NiAl2O4 (Fd-3m)

The starting structure is Materials Project mp-1280463.

We optimised the atoms and lattice with plane-wave PBEsol in VASP, keeping the symmetry. For comparison we relaxed it with the machine-learned potential PET-OMat-S.

Computing times, on virtual CPUs of a shared server
Method | k-points | One run
PBEsol (VASP) | 7×7×7 | 3.4 min on 1 CPU
PET-OMat-S | n/a | under 1 s on 1 CPU
One run is the wall time to compute the 14-atom cell from scratch, at fixed geometry with those k-points, plus any analysis of its bands, orbitals and charges, which differs between methods.

PBEsol often misses the gap of magnetic compounds like this one. Bulk NiAl2O4 was computed with parallel spins. At its relaxed geometry under PBEsol, one antiparallel start ends about 15 meV per magnetic atom higher, and no other order was tried.

The crystal is cubic (Fd-3m). Its primitive cell in fractional coordinates:
a, b, c = 5.707, 5.707, 5.707 Å; α, β, γ = 60°, 60°, 60°
O 0.2637 0.7637 0.7088
O 0.7363 0.2363 0.2912
O 0.7088 0.7637 0.2637
O 0.2912 0.2363 0.7363
O 0.2637 0.2088 0.2637
O 0.2637 0.7637 0.2637
O 0.7363 0.2363 0.7363
O 0.7363 0.7912 0.7363
Al 0 0 0.5
Al 0.5 0 0
Al 0.5 0.5 0.5
Al 0.5 0 0.5
Ni 0.875 0.375 0.875
Ni 0.125 0.625 0.125

Formation energy (eV/atom): PBEsol gives −2.375
Spin moment per atom (μB): PBEsol gives 0.29
Volume per atom (Å³): PBEsol gives 9.39, PET-OMat-S gives 9.74
Bulk modulus (GPa): PBEsol gives 205, PET-OMat-S gives 186

It has no band gap in PBEsol, and the states at the Fermi level are mainly Ni d.

The measured lattice constant a is 8.053 Å (Tangcharoen et al., 2019), while PBEsol gives 8.071 Å. The measured volume per atom is 9.33 Å³ (Tangcharoen et al., 2019), while PBEsol gives 9.39 Å³. The measured band gap is 3.45 eV (Tangcharoen et al., 2019), while PBEsol gives 0.00 eV. The measured formation enthalpy is −2.844 eV/atom at 298 K (quoted by Friedrich et al., 2018; it is an enthalpy at finite temperature), while PBEsol gives −2.375 eV/atom.

At 0 K, PBEsol finds no imaginary vibration at the zone centre.